Relaxed structures: CuMnSb

One point defect at a time was put into CuMnSb: Mn vacancy; Mn-on-Sb antisite. The perfect cell has 24 atoms. Its lattice was held, and the atoms relaxed.

A neutral Mn vacancy in CuMnSb (I-4m2), 24-atom cell, spin-polarized, relaxed in PBEsol:
{"group": "I-4m2", "cell": {"a": 8.481, "c": 11.868}, "sites": [["Cu", "8i", 0, 0.2461, 0.3759], ["Cu", "8i", 0, 0.2489, 0.8756], ["Mn", "2a", 0, 0, 0], ["Mn", "4f", 0, 0.5, 0.0022], ["Mn", "8h", 0.2482, 0.2518, 0.25], ["Sb", "2c", 0, 0.5, 0.25], ["Sb", "2d", 0, 0.5, 0.75], ["Sb", "4e", 0, 0, 0.2503], ["Sb", "8g", 0.2489, 0.2489, 0.5]]}

A neutral Mn-on-Sb antisite in CuMnSb (I-4m2), 24-atom cell, spin-polarized, relaxed in PBEsol:
{"group": "I-4m2", "cell": {"a": 8.481, "c": 11.868}, "sites": [["Cu", "8i", 0, 0.2447, 0.1262], ["Cu", "8i", 0, 0.2509, 0.6223], ["Mn", "2a", 0, 0, 0], ["Mn", "2c", 0, 0.5, 0.25], ["Mn", "2d", 0, 0.5, 0.75], ["Mn", "4e", 0, 0, 0.2473], ["Mn", "8g", 0.2398, 0.2398, 0], ["Sb", "2b", 0, 0, 0.5], ["Sb", "4f", 0, 0.5, 0.0034], ["Sb", "8h", 0.249, 0.251, 0.75]]}
